Monoclinic BaSr3Cu2As2O2 from first principles

BaSr3Cu2As2O2 was built from Ba2CuAsO (P21/m) by replacing 75% of the Ba by Sr in an ordered pattern.

The DFT code relaxed the cell in HSE06, with the DFT code's soft PAW datasets, plane waves to 420 eV, Gaussian smearing of 0.02 eV, and energies, forces and stresses corrected to twice the k-points along each axis by r2SCAN's change. A copy was also relaxed with r2SCAN and the machine-learned potential MACE-MPA-0.

Computing times, on virtual CPUs of a shared AMD EPYC server
Method | k-points | One run
HSE06 | 3×4×2 | 1.7 min on 1 CPU
r2SCAN | 4×7×3 | 1.7 min on 1 CPU
r2SCAN+rVV10 | 4×7×3 | 60 s on 1 CPU
MACE-MPA-0 | n/a | under 1 s on 1 CPU
One run is the wall time to compute the 10-atom cell from scratch, at fixed geometry with those k-points, plus any analysis of its bands, orbitals and charges, which differs between methods. Semilocal runs correct the energies, forces and stresses of HSE06 for a coarse k-mesh, and a single run's time leaves them out.

The HSE06 k-mesh is coarse, which can put its gap about 0.05 eV off.

The crystal is monoclinic, Pm (No. 6), with a = 6.761 Å, b = 4.096 Å, c = 8.408 Å, β = 107.9°. Its sites are O 1b (0.844, 1/2, 0.826), 1a (0.163, 0, 0.165); Cu 1b (0.526, 1/2, 0.742), 1a (0.473, 0, 0.257); As 1b (0.668, 1/2, 0.309), 1a (0.325, 0, 0.699); Sr 1b (0.203, 1/2, 0.385), 1a (0.807, 0, 0.618), 1b (0.216, 1/2, 0.967); Ba 1a (0.776, 0, 0.032). Ba has 3 O at 2.52 to 2.81 Å; Cu has 2 As at 2.40 to 2.42 and 1 O at 2.00 to 2.05 Å.

Property | HSE06 | r2SCAN | MACE-MPA-0
Band gap (eV) | 1.34 | 0.77 | n/a
Formation energy (eV/atom) | −1.516 | −1.609 | −1.470
Volume per atom (Å³) | 22.15 | 22.05 | 22.39
Bulk modulus (GPa) | 57 | 59 | 53
Harmonic-mean electron mass (m_e) | n/a | 0.916 | n/a
Harmonic-mean hole mass (m_e) | n/a | 0.34 | n/a

In HSE06 the gap is indirect.

At 0 K, PBEsol in a DFT program finds no imaginary vibration at the zone centre. Its HSE06 energy of mixing from Ba2CuAsO and Sr2CuAsO in the P21/m structure is +17 meV/atom.